Relaxed structures: TiO2

Films of TiO2 with (100) faces were cut to different thicknesses. Each has the bulk's composition, and bare surfaces. The in-plane lattice was held at the bulk's, and all atoms relaxed.

The (100) surface of TiO2 (P42/mnm), 4.6 Å film, relaxed in PBEsol (VASP):
6
Lattice="4.5944 0 0 0 2.9426 0 0 0 17.0948" pbc="T T F"
O 1.515 0 6.501
Ti 2.059 1.471 7.454
O 3.318 0 8.163
O 1.02 1.471 8.932
Ti 4.356 0 9.641
O 3.812 1.471 10.593

The (100) surface of TiO2 (P42/mnm), 6.9 Å film, relaxed in PBEsol (VASP):
9
Lattice="4.5944 0 0 0 2.9426 0 0 0 19.3919" pbc="T T F"
O 1.697 0 6.464
Ti 2.211 1.471 7.446
O 3.384 0 8.219
O 0.98 1.471 8.844
Ti 0 0 9.696
O 3.614 1.471 10.548
O 1.211 0 11.172
Ti 2.384 1.471 11.946
O 2.897 0 12.928

The (100) surface of TiO2 (P42/mnm), 11.5 Å film, relaxed in PBEsol (VASP):
15
Lattice="4.5944 0 0 0 2.9426 0 0 0 23.9861" pbc="T T F"
O 1.707 0 6.446
Ti 2.202 1.471 7.431
O 3.389 0 8.216
O 0.987 1.471 8.81
Ti 4.553 0 9.673
O 3.7 1.471 10.561
O 1.4 0 11.106
Ti 2.297 1.471 11.993
O 3.194 0 12.881
O 0.894 1.471 13.425
Ti 0.042 0 14.313
O 3.607 1.471 15.176
O 1.206 0 15.77
Ti 2.393 1.471 16.556
O 2.888 0 17.54
